Relaxed structures: LiBaH3

In LiBaH3, a fraction x of the Ba atoms was replaced by Ca. Every composition used one cell of 10 atoms with 2 of these sites, and the atoms and the lattice relaxed.

LiBaH3 (Pm-3m), relaxed in LDA (VASP):
{"group": "Pm-3m", "cell": {"a": 3.894}, "sites": [["Ba", "1a", 0, 0, 0], ["H", "3c", 0, 0.5, 0.5], ["Li", "1b", 0.5, 0.5, 0.5]]}

LiBaH3 (Pm-3m), relaxed in r2SCAN (VASP):
{"group": "Pm-3m", "cell": {"a": 3.991}, "sites": [["Ba", "1a", 0, 0, 0], ["H", "3c", 0, 0.5, 0.5], ["Li", "1b", 0.5, 0.5, 0.5]]}

Li2BaCaH6 (Fm-3m), unstable to distortion according to a learned potential, relaxed in LDA (VASP):
{"group": "Fm-3m", "cell": {"a": 7.466}, "sites": [["Ba", "4b", 0, 0, 0.5], ["Ca", "4a", 0, 0, 0], ["H", "24d", 0, 0.25, 0.25], ["Li", "8c", 0.25, 0.25, 0.25]]}

Li2BaCaH6 (Fm-3m), unstable to distortion according to a learned potential, relaxed in r2SCAN (VASP):
{"group": "Fm-3m", "cell": {"a": 7.65}, "sites": [["Ba", "4b", 0, 0, 0.5], ["Ca", "4a", 0, 0, 0], ["H", "24d", 0, 0.25, 0.25], ["Li", "8c", 0.25, 0.25, 0.25]]}

LiCaH3 (Pm-3m), relaxed in LDA (VASP):
{"group": "Pm-3m", "cell": {"a": 3.527}, "sites": [["Ca", "1a", 0, 0, 0], ["H", "3c", 0, 0.5, 0.5], ["Li", "1b", 0.5, 0.5, 0.5]]}

LiCaH3 (Pm-3m), relaxed in r2SCAN (VASP):
{"group": "Pm-3m", "cell": {"a": 3.61}, "sites": [["Ca", "1a", 0, 0, 0], ["H", "3c", 0, 0.5, 0.5], ["Li", "1b", 0.5, 0.5, 0.5]]}
